Crystal record: BiNiO3 (Pm-3m)

BiNiO3 was modelled from LaNiO3 (R-3c) by replacing La by Bi, then relaxing it anew from a structure of space group Pm-3m.

The geometry is from r2SCAN (VASP, 520 eV cutoff) under symmetry constraints. Single-point runs followed with LDA+SOC (VASP) and RPA@r2SCAN (VASP). Values from PBEsol (VASP) follow a separate relaxation.

Computing times, on virtual CPUs of a shared Intel Xeon server
Method | k-points | One run
r2SCAN (VASP) | 11×11×11 | not given
r2SCAN (GPAW) | 11×11×11 | 2.1 min on 4 CPUs
PBEsol (VASP) | 11×11×11 | not given
LDA+SOC (VASP) | 11×11×11 | not given
SCAN (VASP) | 11×11×11 | not given
OFR2 (VASP) | 11×11×11 | not given
RPA@r2SCAN (VASP) | n/a | not given
PBEsol+DMFT (w2dynamics) | 12×12×12 | not given
One run is the wall time to compute the 5-atom cell from scratch, at fixed geometry with those k-points, plus any analysis of its bands, orbitals and charges, which differs between methods. The RPA's time for a cell covers about twenty starts of its program, on the primitive cell and several k-meshes, which count as one run. DMFT's k-points and times are for primitive cells, which can have fewer atoms, and one run covers its bands and all the iterations of its loop.

A machine-learned potential finds that this structure, once disturbed, distorts and gains at least 212 meV per atom. The properties listed below are for a state with no moment on Ni. The RPA's numerical error is about 5 meV per atom in a crystal with a clear gap and 15 in one without, or at times three times that, so it doesn't resolve smaller differences. Its formation energies count from magnetic elements whose own energies can be 0.1 to 0.2 eV per atom off. The density of states is a broadened average over interpolated bands, and can be 20% or more from the value at the Fermi level itself.

The crystal is cubic (Pm-3m). Its primitive cell in extended XYZ format, in Å:
5
Lattice="3.7817 0 0 0 3.7817 0 0 0 3.7817" pbc="T T T"
O 0 1.891 1.891
O 1.891 0 1.891
O 1.891 1.891 0
Ni 1.891 1.891 1.891
Bi 0 0 0

Method | Formation energy (eV/atom) | Volume per atom (Å³) | Density of states at E_F (states/eV per atom)
r2SCAN | −1.035 | 10.82 | 0.23
PBEsol | −0.967 | 10.70 | 0.40
LDA+SOC | n/a | n/a | 0.46
RPA@r2SCAN | −0.951 | n/a | n/a

It has no band gap in r2SCAN, and the states at the Fermi level are mainly Ni d. Dynamical mean-field theory (PBEsol+DMFT in w2dynamics; U = 8.9 eV and J = 0.93 eV on Ni d; a static U of 8 eV on O p) describes the paramagnet at 600 K. Such results depend on U and J, and some true Mott insulators stay metals. The paramagnet is a metal whose quasiparticles are damped, so its mass enhancement is rough. It has a mass enhancement of 2.6 and no large unscreened d moment.

A sample of this composition has been made, with a cell that fits P-1 (quoted by Ishiwata et al., 2005).

At 0 K, the machine-learned potential SevenNet-l3i5 finds it unstable, with imaginary vibration at the zone centre (down to 179i cm⁻¹). In r2SCAN another structure, of space group Imma, lies 122 meV/atom lower. In RPA@r2SCAN (VASP), at the r2SCAN geometry, another structure, of space group R-3c, lies 94 meV/atom lower.